Relaxed structures: Cu2CdSnS4

In Cu2CdSnS4, one Cd atom in 4 was replaced by V or Pt. All runs used one cell of 32 atoms, in which the atoms and the lattice relaxed.

V substituting for Cd in Cu2CdSnS4 (I-42m), 1 in 4, relaxed in r2SCAN:
{"group": "I-4m2", "cell": {"a": 7.928, "c": 21.376}, "sites": [["Cd", "2b", 0, 0, 0.5], ["Cd", "2c", 0, 0.5, 0.25], ["Cd", "2d", 0, 0.5, 0.75], ["Cu", "16j", 0.2406, 0.2467, 0.8767], ["S", "8i", 0, 0.2142, 0.0657], ["S", "8i", 0, 0.2361, 0.8156], ["S", "8i", 0, 0.2521, 0.3257], ["S", "8i", 0, 0.2597, 0.5709], ["Sn", "4e", 0, 0, 0.2579], ["Sn", "4f", 0, 0.5, 0.0045], ["V", "2a", 0, 0, 0]]}

V substituting for Cd in Cu2CdSnS4 (I-42m), 1 in 4, relaxed in PBEsol:
{"group": "I-4m2", "cell": {"a": 7.857, "c": 21.22}, "sites": [["Cd", "2b", 0, 0, 0.5], ["Cd", "2c", 0, 0.5, 0.25], ["Cd", "2d", 0, 0.5, 0.75], ["Cu", "16j", 0.2415, 0.2469, 0.8767], ["S", "8i", 0, 0.2134, 0.0665], ["S", "8i", 0, 0.2383, 0.8169], ["S", "8i", 0, 0.255, 0.3269], ["S", "8i", 0, 0.2585, 0.5713], ["Sn", "4e", 0, 0, 0.2579], ["Sn", "4f", 0, 0.5, 0.0052], ["V", "2a", 0, 0, 0]]}

Pt substituting for Cd in Cu2CdSnS4 (I-42m), 1 in 4, spin-polarized, relaxed in r2SCAN:
{"group": "I-4m2", "cell": {"a": 7.872, "c": 21.553}, "sites": [["Cd", "2b", 0, 0, 0.5], ["Cd", "2c", 0, 0.5, 0.25], ["Cd", "2d", 0, 0.5, 0.75], ["Cu", "16j", 0.2417, 0.2484, 0.1227], ["Pt", "2a", 0, 0, 0], ["S", "8i", 0, 0.2398, 0.8194], ["S", "8i", 0, 0.2425, 0.0647], ["S", "8i", 0, 0.2453, 0.3224], ["S", "8i", 0, 0.2594, 0.5701], ["Sn", "4e", 0, 0, 0.2523], ["Sn", "4f", 0, 0.5, 0.0012]]}

Pt substituting for Cd in Cu2CdSnS4 (I-42m), 1 in 4, spin-polarized, relaxed in PBEsol:
{"group": "I-4m2", "cell": {"a": 7.783, "c": 21.541}, "sites": [["Cd", "2b", 0, 0, 0.5], ["Cd", "2c", 0, 0.5, 0.25], ["Cd", "2d", 0, 0.5, 0.75], ["Cu", "16j", 0.2431, 0.2478, 0.123], ["Pt", "2a", 0, 0, 0], ["S", "8i", 0, 0.2374, 0.0662], ["S", "8i", 0, 0.2425, 0.8203], ["S", "8i", 0, 0.248, 0.3235], ["S", "8i", 0, 0.2578, 0.5704], ["Sn", "4e", 0, 0, 0.2523], ["Sn", "4f", 0, 0.5, 0.0023]]}
